Crystal record: SrMn3V4O12 (Im-3)

This crystal was built from CaMn3V4O12 (C2/m) by replacing Ca by Sr.

PBE: plane-wave DFT (VASP), gave the structure
MACE-MPA-0: machine-learned potential, relaxed for itself

Computing times, on virtual CPUs of a shared server
Method | k-points | One run
PBE (VASP) | 7×7×7 | 3 min on 8 CPUs
MACE-MPA-0 | n/a | under 1 s on 1 CPU
One run is the wall time to compute the 20-atom cell from scratch, at fixed geometry with those k-points, plus any analysis of its bands, orbitals and charges, which differs between methods.

The density of states is a broadened average over interpolated bands, and can be 20% or more from the value at the Fermi level itself. PBE often misses the gap of magnetic compounds like this one. The formation energy's elemental references include antiferromagnetic fcc Mn. Bulk SrMn3V4O12 was computed with parallel spins. At its relaxed geometry under PBE, the lower of two antiparallel starts ends about 55 meV per magnetic atom higher, and no other order was tried.

The crystal is cubic (Im-3). Its primitive cell in extended XYZ format, in Å:
20
Lattice="5.2803 -3.7337 -0.0005 5.2803 3.7337 -0.0005 -5.2798 0 5.2808" pbc="T T T"
O 1.678 -1.43 3.602
O 3.603 -1.43 1.677
O 1.678 1.43 3.602
O 3.603 1.43 1.677
O -3.306 0 5.232
O 5.33 0 3.306
O -0.049 0 1.974
O 8.587 0 0.048
O -1.011 1.361 4.269
O -1.011 -1.361 4.269
O 6.292 1.361 1.011
O 6.292 -1.361 1.011
Sr -2.64 0 2.64
V 2.64 -1.867 0
V 2.64 1.867 0
V 0 -1.867 2.64
V 0 1.867 2.64
Mn 0 0 0
Mn 5.28 0 0
Mn 2.64 0 2.64

Method | Formation energy (eV/atom) | Spin moment per atom (μB) | Volume per atom (Å³) | Density of states within 0.4 eV of E_F (states/eV per atom)
PBE | −2.201 | 0.95 | 10.41 | 0.42
MACE-MPA-0 | n/a | n/a | 10.88 | n/a

It has no band gap in PBE, and the states at the Fermi level are mainly V d.

At 0 K, MACE-MPA-0 finds it unstable, with imaginary vibration at the zone centre (down to 269i cm⁻¹).